ZrCo2SiGe (I4mm)

ZrCo2SiGe was derived from ZrNi2Si2 (I4/mmm) by making a 3 + 3 superlattice of Si and Ge (001) planes, then replacing Ni by Co.

r2SCAN: meta-GGA DFT (VASP), gave the structure
PBEsol: plane-wave DFT (Quantum ESPRESSO), relaxed for itself
PET-OMat-S: machine-learned potential, relaxed for itself
LDA: plane-wave DFT (VASP), at the r2SCAN geometry

Computing times, on virtual CPUs of a shared Intel Xeon server
Method | k-points | One run
r2SCAN (VASP) | 9×9×9 | not given
PBEsol (Quantum ESPRESSO) | 9×9×9 | 8.1 min on 16 CPUs
LDA (VASP) | 9×9×9 | not given
TM (VASP) | 9×9×9 | not given
PET-OMat-S | n/a | under 1 s on 1 CPU
One run is the wall time to compute the 15-atom cell from scratch, at fixed geometry with those k-points, plus any analysis of its bands, orbitals and charges, which differs between methods.

The properties listed below are for a state with no moment on Co. The density of states is a broadened average over interpolated bands, and can be 20% or more from the value at the Fermi level itself.

Method | Formation energy (eV/atom) | Volume per atom (Å³) | Bulk modulus (GPa) | Density of states within 0.4 eV of E_F (states/eV per atom)
r2SCAN | −0.607 | 13.82 | n/a | 0.56
PBEsol | −0.710 | 13.62 | n/a | 0.62
PET-OMat-S | −0.641 | 14.14 | 165 | n/a
LDA | n/a | n/a | n/a | 0.67

It has no band gap in r2SCAN, and the states at the Fermi level are mainly Co d and Zr d.

At 0 K, PET-OMat-S finds no imaginary vibration in a supercell of 60 atoms.

The crystal is tetragonal (I4mm). Its primitive cell in extended XYZ format, in Å:
15
Lattice="3.7539 0 0 0 3.7539 0 -1.877 -1.877 14.7068" pbc="T T T"
Ge 0 0 3.648
Ge 1.877 1.877 8.7
Ge 0 0 6.097
Si 0 0 13.498
Si 1.877 1.877 1.143
Si 1.877 1.877 11.096
Co 0 1.877 2.332
Co 0 1.877 12.285
Co 1.877 0 7.389
Co 1.877 0 2.332
Co 1.877 0 12.285
Co 0 1.877 7.389
Zr 1.877 1.877 14.674
Zr 0 0 9.912
Zr 1.877 1.877 4.872